Relaxed structures: HgZnSSe

Films of HgZnSSe with (110) faces were cut to different thicknesses. Each has the bulk's composition, and bare surfaces. Indices refer to the conventional cell of the ordered crystal (P2221). On the tetragonal axes of the simpler crystal in which S and Se aren't told apart, (110) is of the type {112}. The in-plane lattice was held at the bulk's, and all atoms relaxed.

HgZnSSe (P2221), relaxed in AM05 (SIESTA):
{"group": "P222_1", "cell": {"a": 5.778, "b": 5.864, "c": 5.757}, "sites": [["Hg", "2b", 0.2429, 0.5, 0], ["S", "2c", 0, 0.2259, 0.25], ["Se", "2d", 0.5, 0.2207, 0.75], ["Zn", "2a", 0.2289, 0, 0.5]]}

The (110) surface of HgZnSSe (P2221), 4.1 Å film, relaxed in HSE06 (our DFT code):
8
Lattice="5.7772 0 0 0 8.2241 0 0 0 15.2884" pbc="T T F"
Se 5.467 7.153 6.292
S 5.665 3.259 6.618
Hg 4.536 1.133 7.313
Zn 4.552 5.142 7.277
Zn 1.663 3.226 8.011
Hg 1.648 7.236 7.976
S 2.777 5.109 8.67
Se 2.578 1.215 8.996

The (110) surface of HgZnSSe (P2221), 4.1 Å film, relaxed in PBEsol (our DFT code):
8
Lattice="5.7094 0 0 0 8.1469 0 0 0 15.2884" pbc="T T F"
Se 5.395 7.069 6.28
S 5.604 3.233 6.605
Hg 4.486 1.116 7.321
Zn 4.499 5.087 7.291
Zn 1.644 3.203 7.997
Hg 1.631 7.173 7.968
S 2.749 5.057 8.684
Se 2.54 1.221 9.008

The (110) surface of HgZnSSe (P2221), 4.1 Å film, relaxed in r2SCAN (our DFT code):
8
Lattice="5.744 0 0 0 8.212 0 0 0 15.2884" pbc="T T F"
Se 5.42 7.124 6.274
S 5.643 3.26 6.617
Hg 4.51 1.121 7.322
Zn 4.531 5.126 7.28
Zn 1.659 3.23 8.008
Hg 1.638 7.235 7.967
S 2.771 5.096 8.671
Se 2.548 1.232 9.015

The (110) surface of HgZnSSe (P2221), 4.1 Å film, relaxed in AM05 (SIESTA):
8
Lattice="5.7551 0 0 0 8.2293 0 0 0 15.2884" pbc="T T F"
Se 5.413 7.172 6.268
S 5.66 3.28 6.554
Zn 4.538 5.14 7.303
Hg 4.532 1.178 7.357
Hg 1.654 7.196 7.932
Zn 1.661 3.234 7.985
S 2.782 5.094 8.734
Se 2.535 1.201 9.02

The (110) surface of HgZnSSe (P2221), 8.1 Å film, relaxed in HSE06 (our DFT code):
16
Lattice="5.7772 0 0 0 8.2241 0 0 0 19.3619" pbc="T T F"
Se 5.53 7.087 6.247
S 0.035 3.369 6.633
Hg 4.729 1.19 6.989
Zn 4.498 5.131 7.26
Hg 1.423 7.222 8.236
Zn 1.353 3.275 8.548
S 2.784 5.141 8.749
Se 2.758 1.215 8.754
Se 5.646 3.114 10.608
S 5.672 7.411 10.613
Zn 4.242 1.054 10.814
Hg 4.311 5.33 11.126
Zn 1.609 7.422 12.102
Hg 1.84 3.138 12.373
S 2.924 0.959 12.729
Se 2.641 5.466 13.115

The (110) surface of HgZnSSe (P2221), 8.1 Å film, relaxed in PBEsol (our DFT code):
16
Lattice="5.7094 0 0 0 8.1469 0 0 0 19.3619" pbc="T T F"
Se 5.465 6.997 6.258
S 0.054 3.352 6.654
Hg 4.702 1.172 7.029
Zn 4.456 5.082 7.312
Hg 1.364 7.163 8.291
Zn 1.328 3.243 8.567
Se 2.724 1.214 8.771
S 2.743 5.089 8.771
Se 5.579 3.074 10.591
S 5.598 7.346 10.591
Zn 4.183 1.044 10.795
Hg 4.219 5.272 11.071
Zn 1.601 7.353 12.05
Hg 1.847 3.116 12.333
S 2.909 0.936 12.708
Se 2.611 5.438 13.103

The (110) surface of HgZnSSe (P2221), 8.1 Å film, relaxed in r2SCAN (our DFT code):
16
Lattice="5.744 0 0 0 8.212 0 0 0 19.3619" pbc="T T F"
Se 5.466 7.047 6.236
S 0.051 3.378 6.646
Hg 4.729 1.183 6.999
Zn 4.475 5.11 7.296
Hg 1.417 7.206 8.21
Zn 1.34 3.27 8.563
Se 2.733 1.219 8.762
S 2.766 5.119 8.766
Se 5.605 3.103 10.6
S 5.638 7.415 10.596
Zn 4.212 1.052 10.799
Hg 4.289 5.328 11.152
Zn 1.603 7.424 12.066
Hg 1.857 3.139 12.363
S 2.923 0.944 12.715
Se 2.594 5.487 13.126

The (110) surface of HgZnSSe (P2221), 8.1 Å film, relaxed in AM05 (SIESTA):
16
Lattice="5.7551 0 0 0 8.2293 0 0 0 19.3619" pbc="T T F"
Se 5.474 7.129 6.222
S 0.084 3.403 6.592
Hg 4.726 1.25 7.106
Zn 4.519 5.143 7.303
Hg 1.369 7.17 8.238
Zn 1.35 3.288 8.531
Se 2.708 1.194 8.794
S 2.792 5.138 8.801
Se 5.585 3.137 10.568
S 5.669 7.422 10.561
Zn 4.227 1.043 10.831
Hg 4.246 5.391 11.124
Zn 1.641 7.418 12.059
Hg 1.848 3.082 12.256
S 2.961 0.928 12.77
Se 2.597 5.431 13.14

The (110) surface of HgZnSSe (P2221), 12.2 Å film, relaxed in HSE06 (our DFT code):
24
Lattice="5.7772 0 0 0 8.2241 0 0 0 23.4354" pbc="T T F"
Se 5.608 7.088 6.253
S 0.074 3.353 6.61
Hg 4.761 1.177 6.975
Zn 4.538 5.129 7.191
Hg 1.375 7.269 8.357
Zn 1.394 3.249 8.531
S 2.794 5.15 8.653
Se 2.807 1.214 8.757
Se 5.658 3.095 10.538
S 5.749 7.468 10.698
Zn 4.225 1.048 10.821
Hg 4.345 5.366 10.824
Hg 1.456 3.146 12.611
Zn 1.336 7.464 12.614
S 2.861 1.045 12.737
Se 2.769 5.418 12.898
Se 5.696 7.298 14.678
S 5.683 3.362 14.782
Zn 4.283 5.263 14.904
Hg 4.264 1.244 15.078
Zn 1.649 3.383 16.245
Hg 1.873 7.336 16.46
S 2.963 5.16 16.826
Se 2.72 1.424 17.182

The (110) surface of HgZnSSe (P2221), 12.2 Å film, relaxed in PBEsol (our DFT code):
24
Lattice="5.7094 0 0 0 8.1469 0 0 0 23.4354" pbc="T T F"
Se 5.535 6.999 6.279
S 0.092 3.335 6.652
Hg 4.734 1.16 7.044
Zn 4.494 5.079 7.27
Hg 1.327 7.209 8.4
Zn 1.377 3.219 8.564
S 2.747 5.102 8.691
Se 2.773 1.21 8.801
Se 5.591 3.052 10.54
S 5.686 7.407 10.708
Zn 4.176 1.038 10.833
Hg 4.289 5.314 10.817
Hg 1.434 3.118 12.618
Zn 1.321 7.395 12.602
S 2.831 1.025 12.727
Se 2.736 5.38 12.896
Se 5.628 7.223 14.634
S 5.602 3.331 14.744
Zn 4.232 5.213 14.871
Hg 4.182 1.224 15.035
Zn 1.639 3.354 16.166
Hg 1.879 7.273 16.392
S 2.946 5.098 16.784
Se 2.681 1.434 17.156

The (110) surface of HgZnSSe (P2221), 12.2 Å film, relaxed in r2SCAN (our DFT code):
24
Lattice="5.744 0 0 0 8.212 0 0 0 23.4354" pbc="T T F"
Se 5.535 7.042 6.244
S 0.087 3.352 6.626
Hg 4.756 1.164 6.998
Zn 4.51 5.098 7.234
Hg 1.378 7.247 8.316
Zn 1.38 3.236 8.548
S 2.772 5.118 8.675
Se 2.782 1.211 8.781
Se 5.608 3.077 10.53
S 5.729 7.481 10.694
Zn 4.194 1.036 10.83
Hg 4.347 5.376 10.853
Hg 1.475 3.124 12.582
Zn 1.322 7.464 12.605
S 2.857 1.019 12.741
Se 2.736 5.423 12.905
Se 5.654 7.289 14.655
S 5.644 3.382 14.76
Zn 4.252 5.264 14.887
Hg 4.25 1.253 15.119
Zn 1.638 3.402 16.202
Hg 1.884 7.336 16.438
S 2.959 5.148 16.81
Se 2.663 1.458 17.192

The (110) surface of HgZnSSe (P2221), 12.2 Å film, relaxed in AM05 (SIESTA):
24
Lattice="5.7551 0 0 0 8.2293 0 0 0 23.4354" pbc="T T F"
Se 5.536 7.127 6.23
S 0.122 3.395 6.575
Hg 4.768 1.243 7.096
Zn 4.55 5.139 7.263
Hg 1.345 7.203 8.319
Zn 1.403 3.268 8.512
S 2.801 5.148 8.733
Se 2.754 1.188 8.788
Se 5.594 3.098 10.49
S 5.753 7.489 10.664
Zn 4.196 1.024 10.838
Hg 4.342 5.41 10.907
Hg 1.465 3.108 12.528
Zn 1.318 7.494 12.598
S 2.875 1.029 12.772
Se 2.716 5.42 12.945
Se 5.632 7.33 14.648
S 5.679 3.37 14.703
Zn 4.28 5.25 14.923
Hg 4.222 1.315 15.117
Zn 1.672 3.379 16.172
Hg 1.89 7.275 16.339
S 2.999 5.123 16.86
Se 2.658 1.391 17.206

The (110) surface of HgZnSSe (P2221), 16.3 Å film, relaxed in HSE06 (our DFT code):
32
Lattice="5.7772 0 0 0 8.2241 0 0 0 27.5089" pbc="T T F"
Se 5.636 7.084 6.235
S 0.098 3.362 6.605
Hg 4.798 1.178 6.936
Zn 4.554 5.135 7.179
Hg 1.378 7.271 8.362
Zn 1.42 3.251 8.528
S 2.812 5.156 8.643
Se 2.831 1.215 8.711
Se 5.694 3.09 10.54
S 5.763 7.463 10.687
Zn 4.246 1.058 10.764
Hg 4.365 5.348 10.801
Zn 1.369 7.445 12.602
S 2.836 1.079 12.65
Hg 1.396 3.202 12.7
Se 2.802 5.42 12.888
Se 5.69 7.277 14.62
Hg 4.285 1.271 14.809
S 5.725 3.394 14.859
Zn 4.257 5.251 14.907
Zn 1.357 3.414 16.745
Hg 1.476 7.348 16.708
S 2.875 5.234 16.822
Se 2.806 1.383 16.969
Se 5.719 3.258 18.798
S 5.701 7.54 18.866
Zn 4.308 1.222 18.981
Hg 4.266 5.425 19.147
Zn 1.665 7.562 20.33
Hg 1.909 3.295 20.573
S 2.986 1.111 20.904
Se 2.747 5.613 21.274

The (110) surface of HgZnSSe (P2221), 16.3 Å film, relaxed in PBEsol (our DFT code):
32
Lattice="5.7094 0 0 0 8.1469 0 0 0 27.5089" pbc="T T F"
Se 5.563 6.988 6.28
S 0.114 3.342 6.665
Hg 4.772 1.157 7.02
Zn 4.507 5.081 7.28
Hg 1.329 7.206 8.422
Zn 1.402 3.217 8.578
S 2.764 5.104 8.703
Se 2.796 1.205 8.768
Se 5.624 3.045 10.558
S 5.7 7.401 10.72
Zn 4.192 1.043 10.793
Hg 4.311 5.297 10.82
Zn 1.358 7.375 12.61
S 2.806 1.058 12.657
Hg 1.379 3.167 12.71
Se 2.769 5.376 12.91
Se 5.624 7.201 14.599
Hg 4.234 1.264 14.799
S 5.66 3.372 14.852
Zn 4.212 5.202 14.899
Zn 1.337 3.388 16.716
Hg 1.456 7.28 16.689
S 2.846 5.177 16.789
Se 2.769 1.386 16.951
Se 5.651 3.225 18.741
S 5.619 7.473 18.805
Zn 4.256 1.213 18.931
Hg 4.184 5.371 19.086
Zn 1.652 7.497 20.229
Hg 1.917 3.274 20.489
S 2.969 1.089 20.844
Se 2.708 5.589 21.229

The (110) surface of HgZnSSe (P2221), 16.3 Å film, relaxed in r2SCAN (our DFT code):
32
Lattice="5.744 0 0 0 8.212 0 0 0 27.5089" pbc="T T F"
Se 5.565 7.035 6.23
S 0.111 3.363 6.627
Hg 4.797 1.164 6.957
Zn 4.525 5.105 7.229
Hg 1.377 7.249 8.33
Zn 1.407 3.235 8.55
Se 2.808 1.21 8.732
S 2.789 5.124 8.671
Se 5.645 3.066 10.536
S 5.741 7.47 10.691
Zn 4.212 1.042 10.772
Hg 4.365 5.352 10.836
S 2.825 1.051 12.65
Zn 1.354 7.434 12.6
Hg 1.401 3.179 12.685
Se 2.774 5.418 12.908
Se 5.646 7.26 14.601
Hg 4.273 1.287 14.824
S 5.697 3.415 14.859
Zn 4.226 5.244 14.909
Zn 1.34 3.424 16.737
Hg 1.493 7.326 16.673
S 2.869 5.208 16.818
Se 2.773 1.4 16.973
Se 5.68 3.256 18.777
S 5.661 7.554 18.838
Zn 4.279 1.231 18.959
Hg 4.249 5.429 19.179
Zn 1.653 7.574 20.28
Hg 1.925 3.302 20.552
S 2.983 1.103 20.882
Se 2.693 5.643 21.279

The (110) surface of HgZnSSe (P2221), 16.3 Å film, relaxed in AM05 (SIESTA):
32
Lattice="5.7551 0 0 0 8.2293 0 0 0 27.5089" pbc="T T F"
Se 5.564 7.118 6.215
S 0.148 3.404 6.576
Hg 4.806 1.241 7.06
Zn 4.565 5.141 7.259
Hg 1.348 7.203 8.324
Zn 1.43 3.27 8.514
Se 2.779 1.186 8.74
S 2.819 5.154 8.73
Se 5.63 3.088 10.498
S 0.012 7.49 10.656
Zn 4.207 1.033 10.788
Hg 4.379 5.394 10.888
Hg 1.399 3.155 12.624
Zn 1.359 7.475 12.583
S 2.849 1.063 12.694
Se 2.748 5.415 12.927
Se 5.626 7.29 14.582
S 5.726 3.413 14.815
Hg 4.276 1.32 14.885
Zn 4.236 5.23 14.926
Hg 1.501 7.31 16.621
Zn 1.33 3.442 16.72
S 2.89 5.215 16.853
Se 2.752 1.387 17.011
Se 5.657 3.289 18.769
S 5.697 7.551 18.779
Zn 4.307 1.205 18.995
Hg 4.226 5.502 19.185
Zn 1.687 7.564 20.25
Hg 1.929 3.234 20.449
S 3.025 1.071 20.933
Se 2.686 5.587 21.294
